Trigonal Mo3Sn2S3Se7 from first principles

This crystal was derived from Hf3Sn2S3Se7 (P3m1; itself made from HfSe2 by substitution) by replacing Hf by Mo.

How was it computed?
VASP relaxed the cell in r2SCAN+rVV10, with PBE PAW potentials (S, Se, Mo_sv, Sn_d), a 500 eV cutoff, Gaussian smearing of 0.02 eV. A copy was also relaxed with rev-vdW-DF2 (VASP).

Computing times, on virtual CPUs of a shared Intel Xeon server
Method | k-points | One run
r2SCAN+rVV10 (VASP) | 8×8×1 | 4.2 min on 8 CPUs
rev-vdW-DF2 (VASP) | 8×8×1 | 6.2 min on 6 CPUs
MS0 (VASP) | 8×8×1 | 5.2 min on 2 CPUs
One run is the wall time to compute the 15-atom cell from scratch, at fixed geometry with those k-points, plus any analysis of its bands, orbitals and charges, which differs between methods.

A machine-learned potential finds that this structure, once disturbed, distorts and gains at least 79 meV per atom. The formation energy's elemental references include the S8 molecule.

Where are the atoms?
The crystal is trigonal (P3m1). Its primitive cell in extended XYZ format, in Å:
15
Lattice="3.5421 0 0 -1.7711 3.0676 0 0 0 30.3363" pbc="T T T"
S 1.771 1.023 4.827
S 0 2.045 13.646
S 0 2.045 19.405
Se 0 2.045 1.898
Se 1.771 1.023 10.694
Se 0 2.045 7.775
Se 1.771 1.023 16.454
Se 1.771 1.023 22.334
Se 1.771 1.023 28.893
Se 0 2.045 25.675
Sn 0 0 0.228
Sn 0 0 24.004
Mo 0 0 6.178
Mo 0 0 12.29
Mo 0 0 18.054

Sn has 6 Se at 2.64 Å; Mo has 3 S at 2.45 and 3 Se at 2.59 to 2.60 Å.

What does the calculation predict?
Property | Method and value
Formation energy (eV/atom) | r2SCAN+rVV10 gives −0.424, rev-vdW-DF2 gives −0.364
Volume per atom (Å³) | r2SCAN+rVV10 gives 21.97, rev-vdW-DF2 gives 21.71

It has no band gap in r2SCAN+rVV10. The hybrid M06-HF in the program VASP has no result, as it ends with partly filled bands, in which exact exchange at long range can trap a run.